Relaxed structures: LuVO4

In LuVO4, a fraction x of the Lu atoms was replaced by Y. Every composition used one cell of 12 atoms with 2 of these sites, and the atoms and the lattice relaxed.

YLuV2O8 (I-4m2), relaxed in PBEsol (VASP):
{"group": "I-4m2", "cell": {"a": 7.063, "c": 6.217}, "sites": [["Lu", "2a", 0, 0, 0], ["O", "8i", 0, 0.1849, 0.3229], ["O", "8i", 0, 0.3126, 0.9243], ["V", "2b", 0, 0, 0.5], ["V", "2d", 0, 0.5, 0.75], ["Y", "2c", 0, 0.5, 0.25]]}

YLuV2O8 (I-4m2), relaxed in LDA (GPAW):
{"group": "I-4m2", "cell": {"a": 6.969, "c": 6.134}, "sites": [["Lu", "2a", 0, 0, 0], ["O", "8i", 0, 0.1849, 0.3233], ["O", "8i", 0, 0.3126, 0.9239], ["V", "2b", 0, 0, 0.5], ["V", "2d", 0, 0.5, 0.75], ["Y", "2c", 0, 0.5, 0.25]]}
